Relaxed structures: Y2GeSiO7

A uniaxial stress strained Y2GeSiO7 along [001]. Positive strain is tensile. Indices refer to the conventional cell of the ordered crystal (Cm). The atoms and the rest of the lattice relaxed, so that the only stress is the imposed one.

Y2GeSiO7 (Cm), -1.5% uniaxial strain along [001], relaxed in r2SCAN (VASP):
{"group": "Cm", "cell": {"a": 6.971, "b": 9.133, "c": 4.774, "beta": 101.94}, "sites": [["Ge", "2a", 0.2218, 0, 0.409], ["O", "2a", 0.1103, 0.5, 0.2929], ["O", "2a", 0.3868, 0, 0.7347], ["O", "2a", 0.4887, 0.5, 0.4925], ["O", "4b", 0.2406, 0.159, 0.2138], ["O", "4b", 0.2653, 0.3523, 0.7793], ["Si", "2a", 0.2771, 0.5, 0.5884], ["Y", "4b", 0.0018, 0.3062, 0.9982]]}

Y2GeSiO7 (Cm), +1.5% uniaxial strain along [001], relaxed in r2SCAN (VASP):
{"group": "Cm", "cell": {"a": 6.922, "b": 9.012, "c": 4.92, "beta": 102.03}, "sites": [["Ge", "2a", 0.224, 0, 0.4117], ["O", "2a", 0.1104, 0.5, 0.2954], ["O", "2a", 0.3868, 0, 0.7323], ["O", "2a", 0.4894, 0.5, 0.4945], ["O", "4b", 0.2414, 0.1592, 0.2151], ["O", "4b", 0.2639, 0.3514, 0.7763], ["Si", "2a", 0.2758, 0.5, 0.5866], ["Y", "4b", 0.0015, 0.306, 0.9983]]}

Y2GeSiO7 (Cm), +3% uniaxial strain along [001], relaxed in r2SCAN (VASP):
{"group": "Cm", "cell": {"a": 6.898, "b": 8.955, "c": 4.993, "beta": 102.09}, "sites": [["Ge", "2a", 0.225, 0, 0.4131], ["O", "2a", 0.1104, 0.5, 0.2968], ["O", "2a", 0.3868, 0, 0.7312], ["O", "2a", 0.4897, 0.5, 0.4953], ["O", "4b", 0.2417, 0.1593, 0.2156], ["O", "4b", 0.2634, 0.351, 0.775], ["Si", "2a", 0.2752, 0.5, 0.5858], ["Y", "4b", 0.0013, 0.306, 0.9984]]}

Y2GeSiO7 (Cm), +3% uniaxial strain along [001], relaxed in PBE (GPAW):
{"group": "Cm", "cell": {"a": 6.932, "b": 9.041, "c": 5.053, "beta": 102.43}, "sites": [["Ge", "2a", 0.2261, 0, 0.4103], ["O", "2a", 0.1074, 0.5, 0.2972], ["O", "2a", 0.3895, 0, 0.7324], ["O", "2a", 0.4893, 0.5, 0.4946], ["O", "4b", 0.2411, 0.1605, 0.2116], ["O", "4b", 0.2644, 0.3502, 0.7785], ["Si", "2a", 0.2747, 0.5, 0.5885], ["Y", "4b", 0.001, 0.3071, 0.9985]]}

Y2GeSiO7 (Cm), +3% uniaxial strain along [001], other dimensions held, relaxed in r2SCAN (VASP):
{"group": "Cm", "cell": {"a": 6.956, "b": 9.069, "c": 4.993, "beta": 102.31}, "sites": [["Ge", "2a", 0.2225, 0, 0.4107], ["O", "2a", 0.1124, 0.5, 0.2977], ["O", "2a", 0.3867, 0, 0.7288], ["O", "2a", 0.4904, 0.5, 0.4981], ["O", "4b", 0.2393, 0.1577, 0.2124], ["O", "4b", 0.265, 0.3522, 0.7773], ["Si", "2a", 0.277, 0.5, 0.5884], ["Y", "4b", 0.0012, 0.3075, 0.9984]]}

Y2GeSiO7 (Cm), +3% uniaxial strain along [001], other dimensions held, relaxed in PBE (GPAW):
{"group": "Cm", "cell": {"a": 6.993, "b": 9.148, "c": 5.053, "beta": 102.6}, "sites": [["Ge", "2a", 0.2235, 0, 0.4084], ["O", "2a", 0.1097, 0.5, 0.2976], ["O", "2a", 0.3893, 0, 0.7302], ["O", "2a", 0.49, 0.5, 0.4977], ["O", "4b", 0.2389, 0.159, 0.2089], ["O", "4b", 0.2657, 0.3513, 0.7803], ["Si", "2a", 0.2763, 0.5, 0.5906], ["Y", "4b", 0.0009, 0.3084, 0.9985]]}
